Relaxed structures: LiBO2

One point defect at a time was put into LiBO2: Li vacancy; B vacancy; O vacancy (4-fold site). The perfect cell has 32 atoms. Its lattice was held, and the atoms relaxed.

A neutral Li vacancy in LiBO2 (P21/c), 32-atom cell, spin-polarized, relaxed in PBEsol (VASP):
31
Lattice="3.9188 0 -5.2935 2.4859 4.3681 5.292 2.4859 -4.3681 5.292" pbc="T T T"
Li 4.303 -1.158 -2.313
O 4.505 1.147 -1.886
B 4.7 0.696 -0.656
O 4.666 -0.68 -0.434
O 1.863 0.64 0.432
O 4.978 1.54 0.433
O 4.948 -2.85 0.461
B 1.803 -0.752 0.634
B 4.957 2.931 0.599
B 4.966 -1.477 0.688
O 2.037 -1.205 1.867
O 5.242 -0.967 1.888
O 5.227 3.316 1.857
Li 5.27 0.911 2.308
Li 2.147 1.283 2.273
Li 6.752 -1.384 2.964
Li 3.61 -0.986 2.998
Li 3.647 3.601 2.972
O 3.662 0.959 3.408
O 6.777 1.24 3.428
O 3.376 -3.347 3.533
B 7.114 0.768 4.633
B 3.947 1.436 4.618
B 3.884 -2.926 4.677
O 7.127 -0.642 4.803
O 3.977 2.836 4.803
O 3.98 -1.53 4.86
O 4.23 0.663 5.749
B 4.264 -0.731 5.966
O 4.538 -1.169 7.195
Li 4.476 1.274 7.597

A neutral B vacancy in LiBO2 (P21/c), 32-atom cell, spin-polarized, relaxed in PBEsol (VASP):
31
Lattice="3.9188 0 -5.2935 2.4859 4.3681 5.292 2.4859 -4.3681 5.292" pbc="T T T"
Li 4.337 -1.247 -2.145
O 4.33 1.188 -1.805
B 4.606 0.82 -0.551
O 4.357 -0.529 -0.207
O 1.77 0.615 0.381
O 5.413 -2.95 0.49
O 5.095 1.567 0.5
B 1.724 -0.772 0.623
B 5.042 2.953 0.731
O 4.828 -0.92 1.065
O 1.913 -1.178 1.883
O 5.248 3.326 1.998
Li 5.308 -3.511 2.267
Li 2.044 1.185 2.257
Li 5.307 1.207 2.409
Li 3.54 -0.987 2.863
Li 3.559 3.474 2.995
Li 6.999 -1.263 3.137
O 3.619 -3.353 3.342
O 3.655 0.92 3.383
O 6.855 1.21 3.537
B 3.92 -2.946 4.584
B 3.911 1.381 4.617
B 7.301 0.788 4.75
O 4.061 -1.552 4.764
O 3.902 2.781 4.813
O 7.212 -0.65 4.916
O 4.207 0.61 5.743
B 4.248 -0.792 5.916
O 4.475 -1.249 7.155
Li 4.498 1.287 7.579
